Relaxed structures: Al5Se8

Films of Al5Se8 with (001) faces were cut to different thicknesses. Each has the bulk's composition, and bare surfaces. The in-plane lattice was held at the bulk's, and all atoms relaxed.

Al5Se8 (F-43m), relaxed in r2SCAN:
{"group": "F-43m", "cell": {"a": 10.445}, "sites": [["Al", "4a", 0, 0, 0], ["Al", "16e", 0.1154, 0.1154, 0.3846], ["Se", "16e", 0.1229, 0.1229, 0.6229], ["Se", "16e", 0.1337, 0.1337, 0.1337]]}

Al5Se8 (F-43m), relaxed in PBEsol:
{"group": "F-43m", "cell": {"a": 10.372}, "sites": [["Al", "4a", 0, 0, 0], ["Al", "16e", 0.1147, 0.1147, 0.3853], ["Se", "16e", 0.125, 0.125, 0.625], ["Se", "16e", 0.1343, 0.1343, 0.1343]]}

The (001) surface of Al5Se8 (F-43m), 5.2 Å film, relaxed in r2SCAN:
13
Lattice="7.3856 0 0 0 7.3856 0 0 0 15.7863" pbc="T T F"
Se 0 1.639 6.382
Se 0 5.746 6.382
Se 3.693 1.696 6.463
Se 3.693 5.689 6.463
Al 1.906 0 7.006
Al 5.48 0 7.006
Al 3.693 3.693 7.893
Al 0 1.906 8.78
Al 0 5.48 8.78
Se 1.696 3.693 9.324
Se 5.689 3.693 9.324
Se 1.639 0 9.405
Se 5.746 0 9.405

The (001) surface of Al5Se8 (F-43m), 5.2 Å film, relaxed in PBEsol:
13
Lattice="7.3341 0 0 0 7.3341 0 0 0 15.7863" pbc="T T F"
Se 0 1.644 6.375
Se 3.667 1.691 6.438
Se 3.667 5.643 6.438
Se 0 5.691 6.375
Al 1.888 0 7.008
Al 5.446 0 7.008
Al 3.667 3.667 7.893
Al 0 1.888 8.779
Al 0 5.446 8.779
Se 1.691 3.667 9.348
Se 5.643 3.667 9.348
Se 1.644 0 9.411
Se 5.691 0 9.411

The (001) surface of Al5Se8 (F-43m), 10.4 Å film, relaxed in r2SCAN:
26
Lattice="7.3856 0 0 0 7.3856 0 0 0 20.9724" pbc="T T F"
Se 3.693 1.71 6.328
Se 3.693 5.676 6.328
Se 0 1.563 6.497
Se 0 5.823 6.497
Al 1.972 0 6.984
Al 5.413 0 6.984
Al 3.693 3.693 7.77
Al 0 1.687 9.052
Al 0 5.698 9.052
Se 1.681 3.693 9.167
Se 5.705 3.693 9.167
Se 1.799 0 9.345
Se 5.587 0 9.345
Se 3.693 1.894 11.628
Se 3.693 5.491 11.628
Se 0 2.012 11.806
Se 0 5.374 11.806
Al 2.005 3.693 11.921
Al 5.38 3.693 11.921
Al 0 0 13.202
Al 3.693 1.72 13.989
Al 3.693 5.665 13.989
Se 2.13 3.693 14.475
Se 5.255 3.693 14.475
Se 1.983 0 14.644
Se 5.403 0 14.644

The (001) surface of Al5Se8 (F-43m), 10.4 Å film, relaxed in PBEsol:
26
Lattice="7.3341 0 0 0 7.3341 0 0 0 20.9724" pbc="T T F"
Se 3.667 1.696 6.327
Se 3.667 5.638 6.327
Se 0 1.595 6.548
Se 0 5.74 6.548
Al 1.939 0 7.01
Al 5.395 0 7.01
Al 3.667 3.667 7.775
Al 0 1.677 9.074
Al 0 5.658 9.074
Se 1.673 3.667 9.198
Se 5.661 3.667 9.198
Se 1.818 0 9.389
Se 5.517 0 9.389
Se 3.667 1.849 11.583
Se 3.667 5.485 11.583
Se 0 1.994 11.774
Se 0 5.34 11.774
Al 1.991 3.667 11.898
Al 5.344 3.667 11.898
Al 0 0 13.198
Al 3.667 1.728 13.962
Al 3.667 5.606 13.962
Se 2.073 3.667 14.425
Se 5.262 3.667 14.425
Se 1.971 0 14.645
Se 5.363 0 14.645

The (001) surface of Al5Se8 (F-43m), 15.6 Å film, relaxed in r2SCAN:
39
Lattice="7.3856 0 0 0 7.3856 0 0 0 26.1586" pbc="T T F"
Se 3.693 1.713 6.269
Se 3.693 5.673 6.269
Se 0 1.524 6.475
Se 0 5.862 6.475
Al 2.004 0 6.962
Al 5.381 0 6.962
Al 3.693 3.693 7.723
Al 0 1.678 9.048
Al 0 5.708 9.048
Se 1.693 3.693 9.11
Se 5.693 3.693 9.11
Se 1.826 0 9.316
Se 5.56 0 9.316
Se 0 2.002 11.686
Se 0 5.383 11.686
Se 3.693 1.908 11.759
Se 3.693 5.478 11.759
Al 1.981 3.693 11.923
Al 5.405 3.693 11.923
Al 0 0 13.079
Al 3.693 1.981 14.235
Al 3.693 5.405 14.235
Se 1.908 3.693 14.4
Se 5.478 3.693 14.4
Se 2.002 0 14.472
Se 5.383 0 14.472
Se 0 1.826 16.842
Se 0 5.56 16.842
Se 3.693 1.693 17.049
Se 3.693 5.693 17.049
Al 1.678 0 17.11
Al 5.708 0 17.11
Al 3.693 3.693 18.435
Al 0 2.004 19.196
Al 0 5.381 19.196
Se 1.524 0 19.684
Se 5.862 0 19.684
Se 1.713 3.693 19.89
Se 5.673 3.693 19.89

The (001) surface of Al5Se8 (F-43m), 15.6 Å film, relaxed in PBEsol:
39
Lattice="7.3341 0 0 0 7.3341 0 0 0 26.1586" pbc="T T F"
Se 3.667 1.695 6.311
Se 3.667 5.639 6.311
Se 0 1.595 6.571
Se 0 5.739 6.571
Al 1.948 0 7.016
Al 5.386 0 7.016
Al 3.667 3.667 7.759
Al 0 1.666 9.088
Al 0 5.668 9.088
Se 1.693 3.667 9.199
Se 5.641 3.667 9.199
Se 1.844 0 9.396
Se 5.49 0 9.396
Se 0 1.994 11.698
Se 0 5.34 11.698
Se 3.667 1.854 11.776
Se 3.667 5.48 11.776
Al 1.981 3.667 11.888
Al 5.353 3.667 11.888
Al 0 0 13.079
Al 3.667 1.981 14.27
Al 3.667 5.353 14.27
Se 1.854 3.667 14.383
Se 5.48 3.667 14.383
Se 1.994 0 14.46
Se 5.34 0 14.46
Se 0 1.844 16.763
Se 0 5.49 16.763
Se 3.667 1.693 16.96
Se 3.667 5.641 16.96
Al 1.666 0 17.07
Al 5.668 0 17.07
Al 3.667 3.667 18.399
Al 0 1.948 19.143
Al 0 5.386 19.143
Se 1.595 0 19.588
Se 5.739 0 19.588
Se 1.695 3.667 19.847
Se 5.639 3.667 19.847
